Crystal record: MgMnCo2Ag2 (P21/m)

The starting structure is that of MnPd2 (Pnma), with Pd replaced by equal parts of Co and Ag and half of the Mn replaced by Mg in one ordered arrangement.

VASP relaxed the cell in PBEsol, with PBE PAW potentials (Mg, Mn_pv, Co, Ag), a 500 eV cutoff, Gaussian smearing of 0.1 eV. A copy was also relaxed with the machine-learned potential SevenNet-l3i5.

Computing times, on virtual CPUs of a shared server
Method | k-points | One run
PBEsol (VASP) | 6×8×4 | 3.3 min on 12 CPUs
SevenNet-l3i5 | n/a | under 1 s on 1 CPU
One run is the wall time to compute the 12-atom cell from scratch, at fixed geometry with those k-points, plus any analysis of its bands, orbitals and charges, which differs between methods.

The density of states is a broadened average over interpolated bands, and can be 20% or more from the value at the Fermi level itself. The formation energy's elemental references include antiferromagnetic fcc Mn. The spins were started parallel, and another order may lie lower.

data_MgMnCo2Ag2
_symmetry_space_group_name_H-M 'P21/m'
_symmetry_Int_Tables_number 11
_cell_length_a 5.321
_cell_length_b 3.924
_cell_length_c 8.052
_cell_angle_alpha 90
_cell_angle_beta 97.45
_cell_angle_gamma 90
loop_
_atom_site_label
_atom_site_fract_x
_atom_site_fract_y
_atom_site_fract_z
Mg1 0.3314 0.75 0.3899
Mn1 0.1532 0.25 0.9248
Co1 0.3033 0.75 0.0697
Co2 0.0676 0.25 0.2051
Ag1 0.1507 0.25 0.5849
Ag2 0.5708 0.25 0.2299

Property | PBEsol | SevenNet-l3i5
Formation energy (eV/atom) | 0.189 | 0.082
Spin moment per atom (μB) | 0.82 | n/a
Volume per atom (Å³) | 13.89 | 14.59
Bulk modulus (GPa) | n/a | 104
Density of states within 0.4 eV of E_F (states/eV per atom) | 0.95 | n/a

It has no band gap in PBEsol, and the states at the Fermi level are mainly Co d.

At 0 K, SevenNet-l3i5 finds no imaginary vibration in a supercell of 48 atoms. In PBEsol it is unstable against its elements.